Relaxed structures from a DFT study of a vacancy on O's site in Ga2O3 (C2/m); threefold (two octahedral Ga neighbors) O site, neutral

They can include metastable forms, forms that only their symmetry keeps from distorting, and reference structures, such as a clean host or a free molecule. Many lattices were held, and may come from another functional.

A supercell with the defect (36 Ga and 53 O atoms), relaxed in r2SCAN:
89
Lattice="0 9.1397 0 7.5287 4.5699 -5.651 -10.8849 0 -5.6579" pbc="T T T"
O -3.63 6.042 -9.902
O -3.648 9.134 -9.938
O -3.635 12.226 -9.914
Ga -2.673 7.589 -9.655
Ga -2.676 10.681 -9.662
Ga -2.563 4.56 -9.305
O -5.948 4.57 -9.101
O 0.224 6.095 -9.095
O -5.914 7.614 -9.109
O 0.233 9.141 -9.099
O -5.914 10.664 -9.109
O 0.236 12.184 -9.095
O -2.188 7.621 -7.87
O -2.186 10.655 -7.879
Ga -5.47 4.571 -7.332
Ga 0.72 6.096 -7.329
Ga -5.461 7.62 -7.33
Ga 0.697 9.14 -7.322
Ga -5.459 10.662 -7.33
Ga 0.725 12.185 -7.328
O -4.453 3.054 -7.047
O 1.707 4.572 -7.03
O -4.455 6.089 -7.047
O 1.698 7.622 -7.03
O -4.456 9.141 -7.034
O 1.699 10.658 -7.029
Ga -8.7 1.511 -6.662
Ga -2.548 3.034 -6.734
Ga -8.684 4.57 -6.707
Ga 3.616 4.571 -6.693
Ga -2.559 6.129 -6.695
Ga -8.7 7.629 -6.663
Ga 3.611 7.615 -6.696
Ga -2.543 9.145 -6.713
Ga 3.612 10.663 -6.695
O -0.66 3.078 -6.065
O -0.661 6.066 -6.06
O -6.784 1.531 -6.01
O -6.787 4.57 -6.01
O 5.49 4.57 -6.008
O -6.784 7.612 -6.01
O 5.5 7.617 -6.016
O -0.647 9.14 -6.013
O 5.499 10.66 -6.016
O -2.714 4.572 -5.374
O -8.847 3.053 -5.297
O -8.846 6.089 -5.299
O 3.444 6.099 -5.297
O -2.705 7.616 -5.302
O 3.433 9.139 -5.294
O -2.702 10.671 -5.312
O 3.443 12.181 -5.296
O -8.858 9.142 -5.248
Ga -6.954 3.048 -4.612
Ga -0.793 4.572 -4.643
Ga -6.952 6.092 -4.613
Ga 5.357 6.082 -4.601
Ga -0.812 7.627 -4.601
Ga -6.971 9.14 -4.619
Ga 5.329 9.139 -4.61
Ga -0.815 10.658 -4.607
Ga 5.354 12.196 -4.602
O -5.031 3.047 -4.29
O 1.112 4.57 -4.286
O -5.03 6.091 -4.29
O 1.099 7.613 -4.288
O -5.044 9.142 -4.282
O 1.097 10.668 -4.289
Ga -4.041 1.521 -3.992
Ga 2.112 3.045 -3.978
Ga -4.033 4.569 -4.002
Ga 2.114 6.096 -3.978
Ga -4.049 7.621 -3.986
Ga 2.094 9.141 -3.975
O -1.177 3.059 -3.479
O -1.176 6.085 -3.478
O -1.169 9.143 -3.439
O -3.566 1.525 -2.216
O 2.558 3.037 -2.195
O -3.563 4.569 -2.221
O 2.559 6.103 -2.196
O -3.568 7.615 -2.212
O 2.549 9.14 -2.192
Ga -0.709 3.053 -1.692
Ga -0.709 6.09 -1.691
Ga -0.692 9.142 -1.649
O 0.286 1.536 -1.391
O 0.291 4.572 -1.4
O 0.287 7.608 -1.394

A supercell with the defect (64 Ga and 95 O atoms), relaxed in r2SCAN:
159
Lattice="0 -12.1863 0 10.8849 0 5.6579 -2.7817 -6.0931 11.3065" pbc="T T T"
O -0.279 -10.71 1.407
O -0.291 -7.62 1.377
O -0.29 -4.566 1.377
O -0.279 -1.476 1.407
Ga 0.682 -9.168 1.656
Ga 0.705 -6.093 1.661
Ga 0.682 -3.018 1.656
Ga 0.793 -12.186 2.009
O 3.578 -10.659 2.22
O 3.58 -7.613 2.206
O 3.58 -4.573 2.206
O 3.578 -1.527 2.22
O 1.164 -9.131 3.441
O 1.172 -6.093 3.444
O 1.164 -3.055 3.441
Ga 4.075 -10.66 3.984
Ga 4.045 -7.614 3.984
Ga 4.044 -4.571 3.984
Ga 4.075 -1.526 3.984
O 5.058 -12.186 4.286
O 5.048 -9.131 4.285
O 5.041 -6.093 4.28
O 5.048 -3.055 4.285
Ga 0.797 -13.736 4.6
Ga 6.97 -12.186 4.612
Ga 0.798 -10.636 4.599
Ga 6.964 -9.14 4.616
Ga 0.81 -7.609 4.605
Ga 6.955 -6.093 4.612
Ga 0.81 -4.578 4.605
Ga 6.964 -3.046 4.616
O 2.691 -13.68 5.251
O 8.844 -12.186 5.301
O 2.691 -10.693 5.251
O 8.854 -9.137 5.303
O 2.704 -7.621 5.296
O 8.847 -6.093 5.301
O 2.704 -4.565 5.296
O 8.854 -3.048 5.303
O 0.64 -12.186 5.937
O 6.797 -10.657 6.012
O 0.647 -9.148 6.007
O 6.788 -7.615 6.016
O 0.645 -6.093 6.016
O 6.788 -4.571 6.016
O 0.647 -3.038 6.007
O 6.798 -1.529 6.012
Ga 2.555 -12.187 6.672
Ga 8.709 -10.673 6.708
Ga 2.536 -9.133 6.699
Ga 8.683 -7.617 6.706
Ga 2.536 -6.094 6.704
Ga 8.683 -4.57 6.706
Ga 2.536 -3.054 6.7
Ga 8.709 -1.513 6.708
O -1.677 -13.712 7.018
O 4.46 -12.186 7.022
O -1.677 -10.66 7.018
O 4.448 -9.147 7.024
O -1.682 -7.614 7.03
O 4.447 -6.093 7.032
O -1.682 -4.571 7.03
O 4.447 -3.04 7.024
Ga -0.687 -15.237 7.335
Ga 5.462 -13.709 7.32
Ga -0.685 -12.186 7.303
Ga 5.462 -10.664 7.32
Ga -0.687 -9.134 7.335
Ga 5.445 -7.619 7.321
Ga -0.688 -6.092 7.345
Ga 5.445 -4.568 7.321
O 2.178 -13.702 7.836
O 2.178 -10.671 7.835
O 8.289 -12.187 7.865
O 8.325 -9.142 7.862
O 2.176 -7.617 7.861
O 8.325 -6.093 7.867
O 2.176 -4.57 7.862
O 8.325 -3.044 7.862
O -0.219 -15.244 9.111
O 5.913 -13.71 9.102
O -0.21 -12.186 9.081
O 5.913 -10.662 9.102
O -0.218 -9.128 9.111
O 5.911 -7.617 9.1
O -0.228 -6.093 9.126
O 5.911 -4.569 9.1
Ga 2.645 -13.709 9.622
Ga 8.768 -12.186 9.632
Ga 2.645 -10.664 9.622
Ga 8.785 -9.137 9.639
Ga 2.64 -7.617 9.644
Ga 8.787 -6.093 9.646
Ga 2.64 -4.569 9.644
Ga 8.784 -3.05 9.639
O 3.642 -15.231 9.917
O 9.783 -13.703 9.922
O 3.643 -12.186 9.913
O 9.783 -10.67 9.922
O 3.642 -9.142 9.918
O 9.785 -7.617 9.936
O 3.641 -6.093 9.927
O 9.785 -4.57 9.936
Ga -0.596 -16.77 10.311
Ga 5.555 -15.233 10.263
Ga -0.574 -13.711 10.254
Ga 5.552 -12.186 10.262
Ga -0.574 -10.66 10.254
Ga 5.555 -9.139 10.263
Ga -0.595 -7.603 10.31
Ga 5.554 -6.093 10.262
O 1.318 -13.707 10.943
O 1.318 -10.665 10.943
O 1.315 -16.751 10.962
O 7.452 -15.232 10.952
O 7.449 -12.186 10.953
O 7.452 -9.14 10.952
O 1.315 -7.621 10.962
O 7.449 -6.093 10.955
O -0.744 -15.226 11.67
O 5.392 -13.709 11.663
O -0.74 -12.186 11.654
O 5.392 -10.663 11.663
O -0.744 -9.146 11.67
O 5.392 -7.616 11.666
O -0.758 -6.093 11.725
O 5.392 -4.57 11.666
Ga 1.154 -12.186 12.345
Ga 1.147 -15.231 12.354
Ga 7.288 -13.711 12.353
Ga 7.288 -10.662 12.353
Ga 1.147 -9.141 12.354
Ga 7.287 -7.613 12.363
Ga 1.128 -6.093 12.355
Ga 7.286 -4.574 12.363
O 3.061 -15.231 12.686
O 3.065 -12.186 12.683
O 3.06 -9.141 12.686
O 3.051 -6.093 12.689
Ga 4.052 -16.758 12.977
Ga 4.058 -13.71 12.98
Ga 4.059 -10.662 12.98
Ga 4.052 -7.614 12.977
O 6.933 -15.23 13.514
O 6.935 -12.186 13.512
O 6.933 -9.143 13.513
O 6.94 -6.093 13.53
O 4.528 -16.753 14.753
O 4.532 -13.708 14.757
O 4.532 -10.663 14.757
O 4.529 -7.619 14.753
Ga 7.401 -15.228 15.292
Ga 7.399 -12.186 15.293
Ga 7.401 -9.144 15.292
Ga 7.414 -6.093 15.317
O 8.394 -16.747 15.587
O 8.401 -13.706 15.577
O 8.401 -10.666 15.577
O 8.394 -7.625 15.587

A supercell with the defect (36 Ga and 53 O atoms), relaxed in HSE06:
89
Lattice="0 9.1259 0 7.529 4.563 -5.6313 -10.8985 0 -5.6559" pbc="T T T"
O -3.644 6.03 -9.881
O -3.661 9.113 -9.921
O -3.654 12.195 -9.903
Ga -2.692 7.572 -9.633
Ga -2.698 10.657 -9.648
Ga -2.59 4.541 -9.299
O -5.944 4.56 -9.079
O 0.227 6.084 -9.07
O -5.91 7.599 -9.089
O 0.24 9.125 -9.073
O -5.911 10.643 -9.088
O 0.244 12.164 -9.072
O -2.215 10.638 -7.869
O -2.222 7.606 -7.849
Ga -5.474 4.562 -7.315
Ga 0.71 6.086 -7.307
Ga -5.466 7.607 -7.314
Ga 0.693 9.125 -7.299
Ga -5.464 10.645 -7.313
Ga 0.718 12.167 -7.307
O -4.466 3.048 -7.032
O 1.692 4.566 -7.007
O -4.466 6.079 -7.031
O 1.683 7.608 -7.007
O -4.471 9.126 -7.017
O 1.684 10.642 -7.006
Ga -8.717 1.51 -6.658
Ga -2.554 3.043 -6.741
Ga -8.701 4.563 -6.703
Ga 3.604 4.565 -6.675
Ga -2.577 6.134 -6.657
Ga -8.716 7.617 -6.661
Ga 3.6 7.602 -6.68
Ga -2.555 9.137 -6.7
Ga 3.6 10.645 -6.676
O -0.674 3.077 -6.059
O -0.676 6.058 -6.051
O -6.799 1.528 -6.012
O -6.802 4.563 -6.012
O 5.481 4.563 -5.995
O -6.799 7.599 -6.013
O 5.49 7.604 -6.005
O -0.659 9.126 -6.005
O 5.488 10.641 -6.006
O -2.725 4.572 -5.353
O -8.86 3.046 -5.282
O -8.859 6.078 -5.288
O 3.438 6.088 -5.272
O -2.715 7.608 -5.274
O 3.427 9.124 -5.269
O -2.71 10.656 -5.294
O 3.436 12.162 -5.269
O -8.868 9.125 -5.24
Ga -6.967 3.042 -4.604
Ga -0.801 4.566 -4.628
Ga -6.966 6.081 -4.606
Ga 5.355 6.069 -4.581
Ga -0.818 7.62 -4.58
Ga -6.985 9.126 -4.612
Ga 5.326 9.121 -4.591
Ga -0.827 10.643 -4.591
Ga 5.348 12.173 -4.581
O -5.042 3.042 -4.288
O 1.105 4.564 -4.278
O -5.04 6.082 -4.289
O 1.094 7.603 -4.278
O -5.054 9.13 -4.28
O 1.089 10.653 -4.279
Ga -4.059 1.52 -3.992
Ga 2.095 3.041 -3.969
Ga -4.055 4.561 -3.999
Ga 2.099 6.087 -3.971
Ga -4.073 7.611 -3.978
Ga 2.079 9.129 -3.968
O -1.166 3.056 -3.465
O -1.164 6.078 -3.464
O -1.158 9.132 -3.423
O -3.596 1.522 -2.218
O 2.533 3.033 -2.191
O -3.595 4.562 -2.222
O 2.536 6.093 -2.193
O -3.599 7.604 -2.21
O 2.525 9.127 -2.189
Ga -0.706 3.049 -1.682
Ga -0.707 6.081 -1.68
Ga -0.69 9.129 -1.636
O 0.278 1.534 -1.377
O 0.283 4.565 -1.389
O 0.279 7.597 -1.384

A supercell with the defect (36 Ga and 53 O atoms), relaxed in PBEsol:
89
Lattice="0 9.148 0 7.5225 4.574 -5.6366 -10.8866 0 -5.6577" pbc="T T T"
O -3.64 6.046 -9.886
O -3.658 9.142 -9.921
O -3.645 12.237 -9.898
Ga -2.688 7.594 -9.639
Ga -2.691 10.691 -9.646
Ga -2.573 4.564 -9.29
O -5.967 4.574 -9.089
O 0.198 6.098 -9.078
O -5.931 7.621 -9.098
O 0.214 9.148 -9.082
O -5.93 10.673 -9.097
O 0.213 12.196 -9.078
O -2.189 7.626 -7.858
O -2.188 10.665 -7.867
Ga -5.475 4.575 -7.325
Ga 0.711 6.1 -7.317
Ga -5.466 7.627 -7.323
Ga 0.69 9.147 -7.308
Ga -5.464 10.672 -7.323
Ga 0.717 12.196 -7.316
O -4.461 3.058 -7.04
O 1.696 4.576 -7.018
O -4.463 6.094 -7.039
O 1.686 7.627 -7.018
O -4.465 9.149 -7.026
O 1.688 10.667 -7.016
Ga -8.706 1.513 -6.661
Ga -2.557 3.034 -6.723
Ga -8.69 4.574 -6.706
Ga 3.605 4.574 -6.681
Ga -2.568 6.135 -6.686
Ga -8.707 7.636 -6.661
Ga 3.601 7.621 -6.684
Ga -2.551 9.152 -6.706
Ga 3.601 10.671 -6.683
O -0.668 3.081 -6.053
O -6.789 1.532 -6.004
O -6.793 4.574 -6.003
O 5.481 4.573 -5.991
O -0.67 6.07 -6.048
O -6.789 7.618 -6.003
O 5.491 7.623 -5.999
O -0.655 9.147 -6.001
O 5.489 10.669 -6.001
O -2.724 4.575 -5.366
O -8.855 3.055 -5.294
O -8.854 6.094 -5.296
O 3.434 6.104 -5.285
O -2.714 7.622 -5.295
O 3.423 9.147 -5.282
O -2.711 10.681 -5.304
O 3.433 12.192 -5.284
O -8.863 9.151 -5.248
Ga -6.962 3.05 -4.604
Ga -0.8 4.576 -4.63
Ga -6.96 6.097 -4.605
Ga 5.348 6.088 -4.584
Ga -0.819 7.635 -4.589
Ga -6.978 9.148 -4.614
Ga 5.32 9.147 -4.594
Ga -0.823 10.668 -4.594
Ga 5.345 12.206 -4.585
O -5.039 3.047 -4.284
O 1.105 4.574 -4.275
O -5.037 6.096 -4.284
O 1.092 7.619 -4.278
O -5.05 9.149 -4.275
O 1.09 10.678 -4.279
Ga -4.052 1.521 -3.986
Ga 2.101 3.048 -3.967
Ga -4.046 4.571 -3.996
Ga 2.103 6.101 -3.968
Ga -4.059 7.626 -3.979
Ga 2.082 9.149 -3.965
O -1.19 3.062 -3.472
O -1.19 6.091 -3.471
O -1.183 9.151 -3.432
O -3.564 1.525 -2.213
O 2.559 3.039 -2.189
O -3.564 4.572 -2.219
O 2.56 6.109 -2.189
O -3.566 7.621 -2.21
O 2.551 9.148 -2.186
Ga -0.71 3.056 -1.688
Ga -0.71 6.096 -1.688
Ga -0.694 9.15 -1.646
O 0.28 1.537 -1.388
O 0.285 4.576 -1.397
O 0.28 7.615 -1.392
